Relaxed structures: MgHN

Films of MgHN with (110) faces were cut to different thicknesses. Each has the bulk's composition, and bare surfaces. Indices refer to the conventional cell of the ordered crystal (Ama2). The in-plane lattice was held at the bulk's, and all atoms relaxed.

MgHN (Ama2), relaxed in HSE06 (our DFT code):
{"group": "Ama2", "cell": {"a": 5.53, "b": 4.566, "c": 4.529}, "sites": [["H", "4b", 0.25, 0.4333, 0.0634], ["Mg", "4a", 0, 0, 0.9997], ["N", "4b", 0.25, 0.2728, 0.2236]]}

MgHN (Ama2), relaxed in mBEEF (VASP):
{"group": "Ama2", "cell": {"a": 5.506, "b": 4.565, "c": 4.54}, "sites": [["H", "4b", 0.25, 0.4306, 0.0644], ["Mg", "4a", 0, 0, 0.998], ["N", "4b", 0.25, 0.2707, 0.2242]]}

The (110) surface of MgHN (Ama2), 3.5 Å film, relaxed in HSE06 (our DFT code):
12
Lattice="4.5295 0 0 0 7.1702 0 0 0 16.0827" pbc="T T F"
H 0.257 4.436 6.141
N 0.748 4.162 6.995
Mg 0.377 2.195 7.23
Mg 1.894 5.718 7.348
N 1.206 0.425 7.382
H 0.379 7.168 7.824
H 2.644 2.847 8.259
N 3.471 2.42 8.701
Mg 4.159 4.297 8.735
Mg 2.642 0.65 8.853
N 3.013 5.853 9.087
H 2.521 5.579 9.941

The (110) surface of MgHN (Ama2), 3.5 Å film, relaxed in PBEsol (our DFT code):
12
Lattice="4.5115 0 0 0 7.1833 0 0 0 16.0827" pbc="T T F"
H 0.309 4.414 6.142
N 0.81 4.13 7.003
Mg 0.344 2.171 7.23
Mg 1.923 5.723 7.349
N 1.13 0.381 7.424
H 0.326 7.114 7.915
H 2.581 2.92 8.168
N 3.386 2.469 8.658
Mg 4.179 4.311 8.734
Mg 2.6 0.679 8.853
N 3.066 5.904 9.08
H 2.565 5.619 9.94

The (110) surface of MgHN (Ama2), 3.5 Å film, relaxed in r2SCAN (our DFT code):
12
Lattice="4.5335 0 0 0 7.1755 0 0 0 16.0827" pbc="T T F"
H 0.251 4.448 6.142
N 0.744 4.17 6.996
Mg 0.371 2.197 7.224
Mg 1.909 5.72 7.336
N 1.213 0.427 7.374
H 0.377 7.161 7.789
H 2.643 2.861 8.294
N 3.48 2.42 8.709
Mg 4.175 4.303 8.747
Mg 2.638 0.65 8.859
N 3.011 5.853 9.087
H 2.518 5.574 9.941

The (110) surface of MgHN (Ama2), 3.5 Å film, relaxed in mBEEF (VASP):
12
Lattice="4.5408 0 0 0 7.1519 0 0 0 16.0827" pbc="T T F"
H 0.226 4.447 6.142
N 0.722 4.167 6.993
Mg 0.39 2.2 7.23
N 1.252 0.448 7.357
Mg 1.88 5.705 7.35
H 0.404 0.027 7.767
H 2.674 2.811 8.316
N 3.522 2.39 8.726
Mg 4.15 4.284 8.733
Mg 2.66 0.638 8.853
N 2.992 5.822 9.089
H 2.497 5.543 9.94

The (110) surface of MgHN (Ama2), 5.3 Å film, relaxed in HSE06 (our DFT code):
18
Lattice="4.5295 0 0 0 7.1702 0 0 0 17.8437" pbc="T T F"
H 0.401 4.345 6.298
N 0.885 4.076 7.161
N 1.129 0.335 7.252
Mg 0.284 2.133 7.35
Mg 2.032 5.703 7.36
H 0.247 7.01 7.43
H 2.576 2.99 8.052
N 3.215 2.546 8.733
Mg 2.315 0.702 8.922
Mg 4.318 4.287 8.922
N 3.215 6.027 9.111
H 2.576 5.583 9.792
H 0.247 1.564 10.414
Mg 2.032 2.87 10.484
Mg 0.284 6.44 10.494
N 1.129 1.068 10.592
N 0.885 4.498 10.683
H 0.401 4.229 11.546

The (110) surface of MgHN (Ama2), 5.3 Å film, relaxed in PBEsol (our DFT code):
18
Lattice="4.5115 0 0 0 7.1833 0 0 0 17.8437" pbc="T T F"
H 0.435 4.328 6.277
N 0.91 4.058 7.159
N 1.093 0.305 7.266
Mg 0.272 2.119 7.346
Mg 2.045 5.704 7.349
H 0.22 6.986 7.531
H 2.543 3.016 8.048
N 3.2 2.556 8.727
Mg 2.302 0.703 8.922
Mg 4.322 4.295 8.922
N 3.2 6.033 9.117
H 2.543 5.573 9.796
H 0.22 1.603 10.313
Mg 2.045 2.885 10.495
Mg 0.272 6.47 10.498
N 1.093 1.101 10.578
N 0.91 4.531 10.684
H 0.435 4.261 11.566

The (110) surface of MgHN (Ama2), 5.3 Å film, relaxed in r2SCAN (our DFT code):
18
Lattice="4.5335 0 0 0 7.1755 0 0 0 17.8437" pbc="T T F"
H 0.399 4.359 6.297
N 1.134 0.339 7.249
N 0.884 4.082 7.161
Mg 0.275 2.136 7.339
Mg 2.041 5.709 7.35
H 0.251 7.011 7.411
H 2.576 2.992 8.059
N 3.22 2.547 8.736
Mg 2.314 0.702 8.922
Mg 4.323 4.29 8.922
N 3.22 6.033 9.107
H 2.576 5.588 9.785
H 0.251 1.569 10.433
Mg 2.041 2.871 10.494
Mg 0.275 6.444 10.505
N 1.134 1.065 10.594
N 0.884 4.498 10.683
H 0.399 4.221 11.547

The (110) surface of MgHN (Ama2), 5.3 Å film, relaxed in mBEEF (VASP):
18
Lattice="4.5408 0 0 0 7.1519 0 0 0 17.8437" pbc="T T F"
H 0.391 4.345 6.308
N 1.16 0.354 7.234
N 0.876 4.075 7.172
H 0.267 7.005 7.32
Mg 0.283 2.134 7.352
Mg 2.028 5.693 7.371
H 2.584 2.974 8.048
N 3.22 2.535 8.731
Mg 2.315 0.7 8.922
Mg 4.311 4.276 8.922
N 3.22 6.016 9.112
H 2.584 5.578 9.796
H 0.267 1.546 10.524
Mg 2.028 2.859 10.473
Mg 0.283 6.417 10.492
N 1.16 1.046 10.61
N 0.876 4.476 10.672
H 0.391 4.207 11.536

The (110) surface of MgHN (Ama2), 7.0 Å film, relaxed in HSE06 (our DFT code):
24
Lattice="4.5295 0 0 0 7.1702 0 0 0 19.6048" pbc="T T F"
H 0.37 4.359 6.323
N 0.916 4.067 7.141
N 1.108 0.345 7.298
Mg 0.275 2.144 7.325
Mg 2.044 5.718 7.303
H 0.243 7.027 7.562
H 2.621 2.991 8.168
N 3.277 2.53 8.819
Mg 4.422 4.303 8.942
Mg 2.297 0.68 8.969
N 3.226 5.986 9.02
H 2.51 5.559 9.628
H 0.245 1.572 9.977
N 0.962 1.146 10.584
Mg 0.032 6.451 10.636
Mg 2.158 2.829 10.663
N 1.012 4.602 10.786
H 0.356 4.141 11.437
H 2.508 0.105 12.043
Mg 4.309 1.414 12.301
Mg 2.54 4.988 12.28
N 3.373 6.787 12.307
N 3.181 3.065 12.464
H 2.635 2.773 13.282

The (110) surface of MgHN (Ama2), 7.0 Å film, relaxed in PBEsol (our DFT code):
24
Lattice="4.5115 0 0 0 7.1833 0 0 0 19.6048" pbc="T T F"
H 0.401 4.334 6.3
N 0.94 4.043 7.139
N 1.077 0.31 7.312
Mg 0.265 2.123 7.325
Mg 2.055 5.713 7.292
H 0.216 6.997 7.628
H 2.594 3.005 8.156
N 3.262 2.532 8.814
Mg 4.421 4.304 8.94
Mg 2.288 0.675 8.972
N 3.215 5.987 9.023
H 2.485 5.55 9.634
H 0.229 1.595 9.971
N 0.959 1.158 10.582
Mg 0.032 6.47 10.633
Mg 2.165 2.841 10.665
N 1.006 4.613 10.791
H 0.338 4.14 11.449
H 2.472 0.147 11.977
Mg 4.311 1.432 12.313
Mg 2.52 5.022 12.28
N 3.333 6.835 12.293
N 3.195 3.101 12.466
H 2.657 2.811 13.305

The (110) surface of MgHN (Ama2), 7.0 Å film, relaxed in r2SCAN (our DFT code):
24
Lattice="4.5335 0 0 0 7.1755 0 0 0 19.6048" pbc="T T F"
H 0.368 4.373 6.325
N 0.917 4.072 7.141
N 1.111 0.349 7.295
Mg 0.264 2.146 7.314
Mg 2.053 5.724 7.294
H 0.244 7.028 7.548
H 2.621 2.997 8.171
N 3.28 2.533 8.82
Mg 4.427 4.307 8.941
Mg 2.297 0.682 8.967
N 3.234 5.995 9.016
H 2.515 5.567 9.621
H 0.248 1.57 9.983
N 0.967 1.142 10.589
Mg 0.03 6.455 10.637
Mg 2.16 2.83 10.664
N 1.013 4.604 10.785
H 0.354 4.14 11.434
H 2.511 0.109 12.057
Mg 4.32 1.413 12.311
Mg 2.531 4.991 12.291
N 3.378 6.788 12.31
N 3.184 3.065 12.464
H 2.635 2.764 13.28

The (110) surface of MgHN (Ama2), 7.0 Å film, relaxed in mBEEF (VASP):
24
Lattice="4.5408 0 0 0 7.1519 0 0 0 19.6048" pbc="T T F"
H 0.352 4.372 6.339
N 0.909 4.072 7.149
N 1.135 0.368 7.278
Mg 0.274 2.151 7.323
Mg 2.044 5.713 7.307
H 0.26 7.026 7.494
H 2.633 2.98 8.171
N 3.288 2.524 8.825
Mg 4.423 4.298 8.943
Mg 2.297 0.684 8.964
N 3.236 5.982 9.018
H 2.519 5.555 9.621
H 0.249 1.559 9.984
N 0.966 1.132 10.587
Mg 0.026 6.43 10.641
Mg 2.152 2.816 10.662
N 1.017 4.59 10.78
H 0.363 4.134 11.434
H 2.53 0.088 12.11
Mg 4.314 1.401 12.297
Mg 2.545 4.963 12.282
N 3.405 6.746 12.327
N 3.179 3.042 12.455
H 2.622 2.741 13.265

The (110) surface of MgHN (Ama2), 8.8 Å film, relaxed in HSE06 (our DFT code):
30
Lattice="4.5295 0 0 0 7.1702 0 0 0 21.3659" pbc="T T F"
H 0.408 4.354 6.272
N 0.914 4.076 7.119
N 1.107 0.352 7.308
Mg 0.274 2.151 7.323
Mg 2.044 5.726 7.316
H 0.241 7.036 7.575
H 2.621 2.986 8.183
N 3.29 2.527 8.821
Mg 4.424 4.316 8.914
Mg 2.289 0.687 8.978
N 3.216 5.995 9.052
H 2.495 5.549 9.639
H 0.291 1.581 10.058
N 1.003 1.127 10.649
Mg 2.241 2.845 10.683
N 1.003 4.563 10.717
Mg 0.002 6.43 10.683
H 0.291 4.109 11.308
H 2.495 0.141 11.727
N 3.216 6.865 12.314
Mg 2.289 5.003 12.388
Mg 4.424 1.374 12.452
N 3.29 3.163 12.544
H 2.621 2.704 13.183
H 0.241 5.824 13.791
Mg 0.274 3.54 14.043
Mg 2.044 7.135 14.05
N 1.107 5.338 14.058
N 0.914 1.614 14.246
H 0.408 1.336 15.094

The (110) surface of MgHN (Ama2), 8.8 Å film, relaxed in PBEsol (our DFT code):
30
Lattice="4.5115 0 0 0 7.1833 0 0 0 21.3659" pbc="T T F"
H 0.444 4.322 6.246
N 0.937 4.047 7.117
N 1.076 0.312 7.323
Mg 0.264 2.124 7.321
Mg 2.056 5.715 7.307
H 0.215 7.002 7.642
H 2.593 2.994 8.169
N 3.274 2.524 8.815
Mg 4.42 4.312 8.909
Mg 2.28 0.676 8.98
N 3.204 5.992 9.057
H 2.469 5.535 9.648
H 0.279 1.593 10.046
N 1.002 1.133 10.649
Mg 2.243 2.85 10.683
N 1.002 4.568 10.717
Mg 0.008 6.442 10.683
H 0.279 4.107 11.32
H 2.469 0.165 11.718
N 3.204 6.892 12.309
Mg 2.28 5.024 12.386
Mg 4.42 1.389 12.457
N 3.274 3.177 12.551
H 2.593 2.706 13.197
H 0.215 5.882 13.724
Mg 0.264 3.576 14.045
N 1.076 5.389 14.043
Mg 2.056 7.169 14.059
N 0.937 1.653 14.249
H 0.444 1.378 15.12

The (110) surface of MgHN (Ama2), 8.8 Å film, relaxed in r2SCAN (our DFT code):
30
Lattice="4.5335 0 0 0 7.1755 0 0 0 21.3659" pbc="T T F"
H 0.408 4.368 6.271
N 0.915 4.082 7.119
N 1.11 0.357 7.304
Mg 0.263 2.154 7.311
Mg 2.054 5.732 7.306
H 0.243 7.038 7.559
H 2.62 2.993 8.186
N 3.293 2.531 8.822
Mg 4.429 4.321 8.913
Mg 2.288 0.691 8.975
N 3.223 6.005 9.047
H 2.498 5.558 9.631
H 0.293 1.582 10.059
N 1.006 1.127 10.651
Mg 2.241 2.847 10.683
N 1.006 4.568 10.715
Mg 0.001 6.435 10.683
H 0.293 4.113 11.307
H 2.498 0.136 11.734
N 3.223 6.864 12.319
Mg 2.288 5.004 12.391
Mg 4.429 1.373 12.453
N 3.293 3.163 12.544
H 2.62 2.701 13.18
H 0.243 5.832 13.807
Mg 0.263 3.541 14.055
N 1.11 5.338 14.061
Mg 2.054 7.137 14.06
N 0.915 1.612 14.247
H 0.408 1.326 15.095

The (110) surface of MgHN (Ama2), 8.8 Å film, relaxed in mBEEF (VASP):
30
Lattice="4.5408 0 0 0 7.1519 0 0 0 21.3659" pbc="T T F"
H 0.39 4.37 6.288
N 0.908 4.084 7.128
N 1.131 0.378 7.294
Mg 0.273 2.161 7.322
Mg 2.043 5.724 7.32
H 0.257 7.038 7.518
H 2.633 2.98 8.189
N 3.302 2.525 8.829
Mg 4.426 4.314 8.916
Mg 2.289 0.695 8.975
N 3.227 5.994 9.046
H 2.506 5.548 9.629
H 0.297 1.573 10.064
N 1.008 1.119 10.653
Mg 2.238 2.838 10.683
N 1.008 4.556 10.713
Mg 4.535 6.414 10.683
H 0.297 4.102 11.302
H 2.506 0.128 11.737
N 3.227 6.833 12.32
Mg 4.426 1.361 12.45
Mg 2.289 4.981 12.391
N 3.302 3.15 12.537
H 2.633 2.696 13.177
H 0.257 5.789 13.848
Mg 0.273 3.514 14.043
Mg 2.043 7.103 14.046
N 1.131 5.297 14.072
N 0.908 1.592 14.238
H 0.39 1.305 15.078
